Relaxed structures: In2PbFeCl6

A uniaxial stress strained In2PbFeCl6 along [11-20]. Positive strain is tensile. Indices refer to the conventional cell of the ordered crystal (R-3). The atoms and the rest of the lattice relaxed, so that the only stress is the imposed one.

In2PbFeCl6 (R-3), spin-polarized, relaxed in PBEsol (VASP):
{"group": "R-3", "cell": {"a": 7.47, "c": 16.74}, "sites": [["Cl", "18f", 0.0427, 0.4424, 0.2508], ["Fe", "3b", 0, 0, 0.5], ["In", "6c", 0, 0, 0.2719], ["Pb", "3a", 0, 0, 0]]}

In2PbFeCl6 (R-3), -1.6% uniaxial strain along [11-20], spin-polarized, relaxed in PBEsol (VASP):
{"group": "P-1", "cell": {"a": 7.025, "b": 7.053, "c": 7.134, "alpha": 63.77, "beta": 63.8, "gamma": 62.95}, "sites": [["Cl", "2i", 0.1932, 0.3463, 0.7008], ["Cl", "2i", 0.2825, 0.8094, 0.65], ["Cl", "2i", 0.3522, 0.7055, 0.1914], ["Fe", "1h", 0.5, 0.5, 0.5], ["In", "2i", 0.2713, 0.27, 0.2756], ["Pb", "1a", 0, 0, 0]]}

In2PbFeCl6 (R-3), -2.4% uniaxial strain along [11-20], spin-polarized, relaxed in PBEsol (VASP):
{"group": "P-1", "cell": {"a": 7.007, "b": 7.059, "c": 7.175, "alpha": 63.7, "beta": 63.67, "gamma": 62.44}, "sites": [["Cl", "2i", 0.1946, 0.3441, 0.6984], ["Cl", "2i", 0.2754, 0.81, 0.6497], ["Cl", "2i", 0.3536, 0.7039, 0.1913], ["Fe", "1h", 0.5, 0.5, 0.5], ["In", "2i", 0.2709, 0.2686, 0.2776], ["Pb", "1a", 0, 0, 0]]}

In2PbFeCl6 (R-3), -2.4% uniaxial strain along [11-20], other dimensions held, spin-polarized, relaxed in PBEsol (VASP):
{"group": "P-1", "cell": {"a": 7.005, "b": 7.005, "c": 7.052, "alpha": 63.77, "beta": 63.77, "gamma": 62.71}, "sites": [["Cl", "2i", 0.192, 0.3478, 0.7039], ["Cl", "2i", 0.2807, 0.8138, 0.6456], ["Cl", "2i", 0.3551, 0.7032, 0.1879], ["Fe", "1h", 0.5, 0.5, 0.5], ["In", "2i", 0.2672, 0.267, 0.2709], ["Pb", "1a", 0, 0, 0]]}
